Relaxed structures: Be2ZnSe3

Biaxial strain was applied to Be2ZnSe3 in the (001) plane. Positive strain is tensile. Indices refer to the conventional cell of the ordered crystal (Cc). On the cubic axes of the simpler crystal in which Be and Zn aren't told apart, (001) is of the type {111}. The atoms and the rest of the lattice relaxed, so that the only stress is the imposed one.

Be2ZnSe3 (Cc), +1.2% biaxial strain in the (001) plane, relaxed in r2SCAN:
{"group": "Cc", "cell": {"a": 6.595, "b": 11.457, "c": 6.481, "beta": 109.43}, "sites": [["Be", "4a", 0.0025, 0.2542, 0.5014], ["Be", "4a", 0.4992, 0.0833, 0.5006], ["Se", "4a", 0.1055, 0.4184, 0.3691], ["Se", "4a", 0.1353, 0.262, 0.8711], ["Se", "4a", 0.1396, 0.095, 0.3937], ["Zn", "4a", 0.4995, 0.4138, 0.4974]]}

Be2ZnSe3 (Cc), +1.2% biaxial strain in the (001) plane, relaxed in PBEsol:
{"group": "Cc", "cell": {"a": 6.552, "b": 11.383, "c": 6.438, "beta": 109.44}, "sites": [["Be", "4a", 0.002, 0.2544, 0.5013], ["Be", "4a", 0.4996, 0.0832, 0.5004], ["Se", "4a", 0.1049, 0.4184, 0.3689], ["Se", "4a", 0.1356, 0.2623, 0.8709], ["Se", "4a", 0.14, 0.0953, 0.3943], ["Zn", "4a", 0.4995, 0.4138, 0.4973]]}

Be2ZnSe3 (Cc), +2.4% biaxial strain in the (001) plane, relaxed in r2SCAN:
{"group": "Cc", "cell": {"a": 6.673, "b": 11.593, "c": 6.459, "beta": 109.74}, "sites": [["Be", "4a", 0.0014, 0.4166, 0.9999], ["Be", "4a", 0.4972, 0.2459, 0.999], ["Se", "4a", 0.3604, 0.4051, 0.1057], ["Se", "4a", 0.3645, 0.2381, 0.6278], ["Se", "4a", 0.3939, 0.0816, 0.1299], ["Zn", "4a", 0.001, 0.0861, 0.0045]]}

Be2ZnSe3 (Cc), +2.4% biaxial strain in the (001) plane, relaxed in PBEsol:
{"group": "Cc", "cell": {"a": 6.63, "b": 11.518, "c": 6.415, "beta": 109.76}, "sites": [["Be", "4a", 0.0022, 0.2542, 0.5007], ["Be", "4a", 0.4989, 0.0833, 0.4997], ["Se", "4a", 0.1056, 0.4184, 0.3701], ["Se", "4a", 0.1358, 0.2622, 0.8722], ["Se", "4a", 0.14, 0.0951, 0.3951], ["Zn", "4a", 0.4989, 0.4139, 0.4954]]}

Be2ZnSe3 (Cc), +3.6% biaxial strain in the (001) plane, relaxed in r2SCAN:
{"group": "Cc", "cell": {"a": 6.751, "b": 11.729, "c": 6.439, "beta": 110.06}, "sites": [["Be", "4a", 0.0031, 0.254, 0.5007], ["Be", "4a", 0.498, 0.0834, 0.4997], ["Se", "4a", 0.1067, 0.4184, 0.371], ["Se", "4a", 0.1356, 0.2618, 0.8731], ["Se", "4a", 0.1396, 0.0948, 0.3949], ["Zn", "4a", 0.4985, 0.414, 0.4938]]}

Be2ZnSe3 (Cc), +3.6% biaxial strain in the (001) plane, relaxed in PBEsol:
{"group": "Cc", "cell": {"a": 6.707, "b": 11.653, "c": 6.392, "beta": 110.08}, "sites": [["Be", "4a", 0.0017, 0.4167, 0.001], ["Be", "4a", 0.4976, 0.2459, 0.9999], ["Se", "4a", 0.3599, 0.405, 0.1041], ["Se", "4a", 0.364, 0.238, 0.6267], ["Se", "4a", 0.3937, 0.0816, 0.1289], ["Zn", "4a", 0.0016, 0.086, 0.0063]]}

Be2ZnSe3 (Cc), +3.6% biaxial strain in the (001) plane, other dimensions held, relaxed in r2SCAN:
{"group": "Cc", "cell": {"a": 6.751, "b": 11.729, "c": 6.53, "beta": 109.74}, "sites": [["Be", "4a", 0.0032, 0.2539, 0.5011], ["Be", "4a", 0.4983, 0.0835, 0.5002], ["Se", "4a", 0.1065, 0.4183, 0.3699], ["Se", "4a", 0.135, 0.2616, 0.8717], ["Se", "4a", 0.1393, 0.0946, 0.3939], ["Zn", "4a", 0.4992, 0.4138, 0.4963]]}

Be2ZnSe3 (Cc), +3.6% biaxial strain in the (001) plane, other dimensions held, relaxed in PBEsol:
{"group": "Cc", "cell": {"a": 6.707, "b": 11.653, "c": 6.489, "beta": 109.75}, "sites": [["Be", "4a", 0.0013, 0.4167, 0.0002], ["Be", "4a", 0.4974, 0.246, 0.9993], ["Se", "4a", 0.3602, 0.4052, 0.1053], ["Se", "4a", 0.3647, 0.2381, 0.6282], ["Se", "4a", 0.394, 0.0817, 0.1301], ["Zn", "4a", 0.0008, 0.0862, 0.0036]]}
